Relaxed structures: Hg3Zn5S8

One point defect at a time was put into Hg3Zn5S8: S vacancy (site 2 of 8); Hg-on-Zn antisite (site 2 of 5); Hg vacancy (site 1 of 3). The perfect cell has 32 atoms. Its lattice was held, and the atoms relaxed.

A neutral S vacancy (site 2 of 8) in Hg3Zn5S8 (Pm), 32-atom cell, relaxed in r2SCAN:
31
Lattice="0 7.8323 0 -6.8918 3.9162 -0.0086 0.0162 3.9162 12.9275" pbc="T T T"
Zn -1.114 3.916 0.046
Zn -4.528 5.908 0.037
Zn -4.528 9.756 0.037
S -1.265 7.832 2.337
S -0.997 3.916 2.428
S -4.366 5.887 2.377
S -4.366 9.778 2.377
Zn -2.164 5.799 3.175
Zn -2.164 9.866 3.175
Hg -5.784 11.748 3.204
Hg -5.428 7.832 3.743
S -2.145 5.894 5.546
S -2.145 9.771 5.546
S -5.757 11.748 5.756
Hg -4.81 6.388 6.178
Hg -4.81 9.276 6.178
Zn -1.098 7.832 6.439
Zn -1.776 3.916 6.62
S -4.481 5.913 8.755
S -1.293 7.832 8.814
S -4.481 9.752 8.755
S -1.297 3.916 8.872
Zn -2.326 5.895 9.689
Zn -2.326 9.769 9.689
Hg -5.788 11.748 9.663
Hg -5.698 7.832 9.883
S -2.27 5.899 12.085
S -2.27 9.766 12.085
S -5.704 11.748 12.244
S -5.74 7.832 12.379
Zn -1.2 11.748 12.909

A neutral S vacancy (site 2 of 8) in Hg3Zn5S8 (Pm), 32-atom cell, relaxed in PBEsol:
31
Lattice="0 7.7866 0 -6.8309 3.8933 -0.0075 0.014 3.8933 12.8294" pbc="T T T"
Zn -1.101 3.893 0.048
Zn -4.491 5.872 0.034
Zn -4.491 9.701 0.034
S -1.249 7.787 2.323
S -0.976 3.893 2.42
S -4.335 5.858 2.364
S -4.335 9.715 2.364
Zn -2.145 5.767 3.15
Zn -2.145 9.806 3.15
Hg -5.721 11.68 3.179
Hg -5.39 7.787 3.721
S -2.133 5.864 5.506
S -2.133 9.709 5.506
S -5.699 11.68 5.71
Hg -4.745 6.341 6.126
Hg -4.745 9.233 6.126
Zn -1.086 7.787 6.392
Zn -1.742 3.893 6.57
S -4.455 5.884 8.684
S -1.283 7.787 8.75
S -4.455 9.689 8.684
S -1.298 3.893 8.819
Zn -2.316 5.868 9.622
Zn -2.316 9.705 9.622
Hg -5.731 11.68 9.584
Hg -5.677 7.787 9.794
S -2.251 5.867 12
S -2.251 9.707 12
S -5.654 11.68 12.141
S -5.69 7.787 12.278
Zn -1.19 11.68 12.811

A neutral Hg-on-Zn antisite (site 2 of 5) in Hg3Zn5S8 (Pm), 32-atom cell, relaxed in r2SCAN:
32
Lattice="0 7.8323 0 -6.8918 3.9162 -0.0086 0.0162 3.9162 12.9275" pbc="T T T"
Hg -1.205 3.916 0.005
S -4.377 5.849 2.311
S -1.282 7.832 2.337
S -4.377 9.816 2.311
S -1.249 3.916 2.531
Zn -2.252 5.894 3.235
Hg -5.693 7.832 3.152
Zn -2.252 9.771 3.235
Hg -5.79 11.748 3.171
S -2.152 5.89 5.578
S -2.152 9.774 5.578
S -5.896 7.832 5.68
S -5.908 11.748 5.694
Zn -1.186 3.916 6.427
Hg -4.511 5.878 6.459
Zn -1.188 7.832 6.491
Hg -4.511 9.787 6.459
S -1.299 3.916 8.787
S -1.308 7.832 8.847
S -4.476 5.893 8.972
S -4.476 9.772 8.972
Zn -2.295 5.851 9.682
Zn -2.295 9.813 9.682
Hg -5.846 11.748 9.747
Hg -5.883 7.832 9.81
S -2.314 5.752 12.018
S -2.314 9.913 12.018
S -5.731 7.832 12.345
S -5.607 11.748 12.283
Zn -4.498 9.79 12.908
Zn -1.153 11.748 12.923
Zn -4.498 13.707 12.908

A neutral Hg-on-Zn antisite (site 2 of 5) in Hg3Zn5S8 (Pm), 32-atom cell, relaxed in PBEsol:
32
Lattice="0 7.7866 0 -6.8309 3.8933 -0.0075 0.014 3.8933 12.8294" pbc="T T T"
Hg -1.208 3.893 0.001
S -4.35 5.816 2.298
S -1.276 7.787 2.323
S -4.35 9.757 2.298
S -1.247 3.893 2.507
Hg -5.654 7.787 3.12
Hg -5.742 11.68 3.141
Zn -2.236 5.861 3.217
Zn -2.236 9.712 3.217
S -2.13 5.855 5.543
S -2.13 9.718 5.543
S -5.836 7.787 5.629
S -5.849 11.68 5.644
Zn -1.172 3.893 6.384
Hg -4.475 5.843 6.404
Zn -1.175 7.787 6.448
Hg -4.475 9.73 6.404
S -1.278 3.893 8.726
S -1.286 7.787 8.787
S -4.437 5.859 8.898
S -4.437 9.714 8.898
Zn -2.266 5.818 9.607
Zn -2.266 9.755 9.607
Hg -5.815 7.787 9.738
Hg -5.776 11.68 9.678
S -2.299 5.719 11.929
S -2.299 9.855 11.929
S -5.572 11.68 12.192
S -5.686 7.787 12.251
Zn -4.467 9.733 12.809
Zn -1.149 11.68 12.826
Zn -4.467 13.627 12.809

A neutral Hg vacancy (site 1 of 3) in Hg3Zn5S8 (Pm), 32-atom cell, spin-polarized, relaxed in r2SCAN:
31
Lattice="0 7.8323 0 -6.8918 3.9162 -0.0086 0.0162 3.9162 12.9275" pbc="T T T"
Zn -1.191 3.916 0.043
Zn -1.171 7.832 0.018
Zn -4.503 5.9 0.082
Zn -4.503 9.765 0.082
S -1.335 3.916 2.359
S -4.422 6.014 2.394
S -1.217 7.832 2.368
S -4.422 9.65 2.394
Hg -5.623 11.748 3.076
Zn -2.246 5.88 3.2
Zn -2.246 9.785 3.2
S -5.987 7.832 5.377
S -2.191 5.874 5.58
S -2.191 9.791 5.58
S -5.896 11.748 5.666
Zn -1.148 3.916 6.443
Hg -4.635 6.02 6.383
Zn -1.201 7.832 6.434
Hg -4.635 9.645 6.383
S -1.247 3.916 8.832
S -1.273 7.832 8.828
S -4.44 5.88 8.929
S -4.44 9.785 8.929
Zn -2.258 5.869 9.727
Zn -2.258 9.795 9.727
Hg -5.815 11.748 9.807
Hg -5.8 7.832 9.862
S -2.251 5.867 12.095
S -2.251 9.798 12.095
S -5.741 11.748 12.341
S -5.702 7.832 12.388

A neutral Hg vacancy (site 1 of 3) in Hg3Zn5S8 (Pm), 32-atom cell, spin-polarized, relaxed in PBEsol:
31
Lattice="0 7.7866 0 -6.8309 3.8933 -0.0075 0.014 3.8933 12.8294" pbc="T T T"
Zn -1.168 7.787 0.023
Zn -1.179 3.893 0.066
Zn -4.467 5.867 0.095
Zn -4.467 9.706 0.095
S -1.257 3.893 2.365
S -4.412 6.005 2.394
S -1.217 7.787 2.358
S -4.412 9.568 2.394
Hg -5.57 11.68 3.035
Zn -2.238 5.82 3.16
Zn -2.238 9.753 3.16
S -5.923 7.787 5.309
S -2.174 5.836 5.533
S -2.174 9.737 5.533
S -5.84 11.68 5.605
Hg -4.595 5.978 6.331
Hg -4.595 9.595 6.331
Zn -1.129 3.893 6.392
Zn -1.194 7.787 6.379
S -1.232 3.893 8.768
S -1.258 7.787 8.76
S -4.407 5.849 8.854
S -4.407 9.724 8.854
Zn -2.236 5.836 9.657
Zn -2.236 9.737 9.657
Hg -5.755 11.68 9.73
Hg -5.743 7.787 9.794
S -2.237 5.836 12.012
S -2.237 9.737 12.012
S -5.691 11.68 12.239
S -5.657 7.787 12.299
